Computed properties of TiNbC2 (P-6m2)

The starting structure is that of NbN (P-6m2), with N replaced by C and half of the Nb replaced by Ti in one ordered arrangement.

Method
PBE: plane-wave DFT (our DFT code), gave the structure
PET-OMat-S: machine-learned potential, relaxed for itself
r2SCAN: meta-GGA DFT (VASP), at the PBE geometry

Computing times, on virtual CPUs of a shared Intel Xeon (Granite Rapids) server
Method | k-points | One run
PBE (our DFT code) | 13×13×6 | 14 s on 1 CPU
r2SCAN (VASP) | 13×13×6 | not given
PET-OMat-S | n/a | under 1 s on 1 CPU
One run is the wall time to compute the 4-atom cell from scratch, at fixed geometry with those k-points, plus any analysis of its bands, orbitals and charges, which differs between methods.

A machine-learned potential finds that this structure, once disturbed, distorts and gains at least 449 meV per atom. The density of states is a broadened average over interpolated bands, and can be 20% or more from the value at the Fermi level itself. The formation energy's elemental references include diamond-cubic C. The Fermi velocity is from interpolated bands, which at times puts it 10 to 20% too low.

Structure
{"space_group": "P-6m2 (No. 187)", "abc_angstrom": [3.05, 3.05, 5.584], "angles": [90, 90, 120], "sites": [["C", "2h", 0.3333, 0.6667, 0.254], ["Ti", "1f", 0.6667, 0.3333, 0.5], ["Nb", "1e", 0.6667, 0.3333, 0]]}

Properties
Property | Method and value
Formation energy (eV/atom) | PBE gives −0.203, PET-OMat-S gives −0.150
Volume per atom (Å³) | PBE gives 11.25, PET-OMat-S gives 11.31
Density of states at E_F (states/eV per atom) | PBE gives 0.66, r2SCAN gives 0.56
Highest phonon at Γ (cm⁻¹) | PBE gives 676, PET-OMat-S gives 654
Mean Fermi velocity (10⁵ m/s) | PBE gives 2.8, r2SCAN gives 3.1

It has no band gap in PBE, and the states at the Fermi level are mainly Nb d, Ti d and C p.

Stability
At 0 K, PBE finds no imaginary vibration at the zone centre, though PET-OMat-S finds almost no stiffness against one strain.